Crystal record: Bi2V4O11 (C2/m)

The starting structure is that of Bi2Ti4O11 (C2/m), with Ti replaced by V.

Method
VASP relaxed the atoms and the lattice in PBE+U, with PBE PAW potentials (O, V_pv, Bi), a 520 eV cutoff, Gaussian smearing of 0.05 eV, U = 3.25 eV on V d and 6×6×6 k-points along the computed cell's own vectors. r2SCAN was run once at that geometry, with no U, from the same starting spins. The spins are collinear and spin–orbit coupling is left out, so no moment has an orbital part. An atom's moment is the part within a sphere round it, so the atoms' moments needn't add up to the cell's. In a test, such moments on V to Ni lay typically 0.2 to 0.4 μB from measured ordered moments. In a test, a search of spin orders like the one below ended with antiparallel spins for three in four known antiferromagnets, and with parallel ones for seven in eight ferromagnets.

Computing times, on virtual CPUs of a shared Intel Xeon server
Method | k-points | Work | Runs | Total CPU time
PBE+U (VASP) | 6×6×6 | 1 cell of 17 atoms, relaxed | 10 | 11 h
r2SCAN (VASP) | 6×6×6 | 1 cell of 17 atoms, fixed geometry | 1 | 9.2 h
A total includes any relaxation, mostly from another method's geometry, and further runs for band edges, spin states, other properties or references, whose cells and meshes can differ.

A machine-learned potential finds that the relaxed structure, once disturbed, distorts and gains about 5 meV per atom or more. The PBE+U formation energy is against the pure elements, each relaxed by the same method but with no U on V. It includes the fitted corrections of Wang et al. (2021) that the Materials Project uses: −0.687 eV for each O and −1.700 eV for each V. In a test on known compounds, such values lay typically 0.05 eV per atom from measured enthalpies, and over 0.18 in one case of ten. It doesn't show whether the crystal is stable against other compounds.

Structure
The crystal is monoclinic (C2/m). Its 17-atom cell in extended XYZ format, in Å:
17
Lattice="0 -3.8798 0 -7.253 1.9399 -0.0099 -0.4655 1.9399 -7.4544" pbc="T T T"
O -2.627 -1.94 -0.336
O -5.091 1.94 -7.129
O -6.642 0 -2.693
O -1.076 0 -4.772
O -4.033 0 -2.476
O -3.686 0 -4.988
O -6.508 0 -5.66
O -1.211 0 -1.804
O -5.487 1.94 -4.394
O -2.232 -1.94 -3.07
O 0 -1.94 0
V -5.455 0 -4.01
V -2.264 0 -3.455
V -0.96 -1.94 -1.573
V -6.758 1.94 -5.892
Bi -3.1 1.94 -6.26
Bi -4.618 -1.94 -1.204

Spin moments in μB, in the same order of atoms:
PBE+U: 0.00 0.00 −0.08 0.08 0.01 −0.01 −0.02 0.02 0.02 −0.02 0.00 1.06 −1.06 0.96 −0.96 0.00 0.00
r2SCAN: −0.01 −0.01 −0.11 0.07 0.02 −0.02 0.02 −0.02 0.00 −0.01 −0.11 1.09 −1.04 1.07 0.09 0.00 0.00

Results
Net spin moment of the 17-atom cell: PBE+U gives 0.00 μB, r2SCAN gives 1.05 μB
Formation energy: PBE+U gives −2.234 eV/atom
Volume: PBE+U gives 12.34 Å³ per atom

In PBE+U the state given has antiparallel spins that cancel, and a gap at the computed k-points. Its spins started with sizes of 3 μB on V. The crystal was first relaxed from a start with parallel spins, and two other patterns of signs were then tried at that geometry. The lower lay 40 meV per atom of V below the first state, so it was relaxed in its turn and is the one given. The first had parallel spins, with a net moment of 4.00 μB for this cell. An order that wasn't tried may lie lower. The relaxation kept the symmetry of the atoms and their starting spins. Any distortions of under 0.02 Å were then averaged out. r2SCAN reached another spin state than PBE+U did.